La4CuPtO8 (Cmmm)

La4CuPtO8 was derived from La2PdO4 (I4/mmm) by replacing Pd by Cu, then replacing 50% of the Cu by Pt in an ordered pattern.

We optimised the atoms and lattice with plane-wave PBEsol in VASP, keeping the symmetry. For comparison we relaxed it with the machine-learned potential MACE-MPA-0.

Computing times, on virtual CPUs of a shared server
Method | k-points | One run
PBEsol (VASP) | 6×5×6 | 3.7 min on 16 CPUs
revTPSS (VASP) | 6×5×6 | 33 min on 16 CPUs
HSE03 (VASP) | 3×3×3 | 32 min on 16 CPUs
MACE-MPA-0 | n/a | under 1 s on 1 CPU
One run is the wall time to compute the 14-atom cell from scratch, at fixed geometry with those k-points, plus any analysis of its bands, orbitals and charges, which differs between methods.

The density of states is a broadened average over interpolated bands, and can be 20% or more from the value at the Fermi level itself. The orbitals' densities at the program's own Fermi level add up to more than the PBEsol density of states. Two such values in three are over 10% too low, and some by half. PBEsol often misses the gap of magnetic compounds like this one. The spins were started parallel, and another order may lie lower.

The crystal is orthorhombic (Cmmm). Its primitive cell in extended XYZ format, in Å:
14
Lattice="3.998 3.998 0 -3.9988 3.9988 0 -1.999 -1.999 6.2741" pbc="T T T"
O -0.004 2.003 3.137
O -3.995 1.996 3.137
O -2.003 0.004 3.137
O -1.996 3.995 3.137
O 0 2.025 0
O -0.001 5.972 0
O 1.973 3.998 0
O -1.974 3.998 0
Pt 0 0 0
Cu 0 3.998 0
La 1.999 1.999 1.891
La -1.999 1.999 1.88
La 0 3.998 4.394
La 0 0 4.383

Property | Method and value
Formation energy (eV/atom) | PBEsol gives −2.695, MACE-MPA-0 gives −2.771
Spin moment per atom (μB) | PBEsol gives 0.02
Volume per atom (Å³) | PBEsol gives 14.33, MACE-MPA-0 gives 15.16
Density of states within 0.4 eV of E_F (states/eV per atom) | PBEsol gives 0.32

It has no band gap in PBEsol, and the states at the Fermi level are mainly O p, Pt d and Cu d. PBEsol in the program GPAW has no result, as it didn't converge within the allowed steps.

At 0 K, MACE-MPA-0 finds it unstable, with imaginary vibration at the zone centre (down to 110i cm⁻¹). Its PBEsol energy of mixing from La2CuO4 and La2PtO4 in the I4/mmm structure is −19 meV/atom.